Mn3Ni2AgP3 (Amm2)

The starting structure is that of MnNiP (P-62m), with 1/3 of the Ni replaced by Ag in one ordered arrangement.

Method
The geometry is from PBEsol (Quantum ESPRESSO, 50 Ry cutoff) under symmetry constraints. Single-point runs followed with r2SCAN (VASP). Values from the machine-learned potential MACE-MPA-0 follow a separate relaxation.

Computing times, on virtual CPUs of a shared server
Method | k-points | One run
PBEsol (Quantum ESPRESSO) | 10×7×7 | 3.5 min on 16 CPUs
r2SCAN (VASP) | 10×7×7 | not given
MACE-MPA-0 | n/a | under 1 s on 1 CPU
One run is the wall time to compute the 9-atom cell from scratch, at fixed geometry with those k-points, plus any analysis of its bands, orbitals and charges, which differs between methods.

The density of states is a broadened average over interpolated bands, and can be 20% or more from the value at the Fermi level itself. The formation energy's elemental references include antiferromagnetic fcc Mn and orthorhombic P. The spins were started parallel, and another order may lie lower.

Structure
The crystal is orthorhombic (Amm2). Its primitive cell in extended XYZ format, in Å:
9
Lattice="-3.4258 0 0 0 -5.0053 3.1442 0 5.0053 3.1442" pbc="T T T"
P 0 0 6.13
P -1.713 -1.756 3.307
P -1.713 1.756 3.307
Mn 0 2.966 4.263
Mn 0 -2.966 4.263
Mn 0 0 3.837
Ni -1.713 1.3 5.468
Ni -1.713 -1.3 5.468
Ag -1.713 0 1.686

Properties
Property | PBEsol | MACE-MPA-0 | r2SCAN
Formation energy (eV/atom) | −0.321 | −0.292 | n/a
Spin moment per atom (μB) | 0.71 | n/a | 1.03
Volume per atom (Å³) | 11.98 | 12.91 | n/a
Bulk modulus (GPa) | n/a | 90 | n/a
Density of states at E_F (states/eV per atom) | 0.64 | n/a | 0.66

It has no band gap in PBEsol, and the states at the Fermi level are mainly Mn d.

Stability
At 0 K, MACE-MPA-0 finds no imaginary vibration in a supercell of 72 atoms.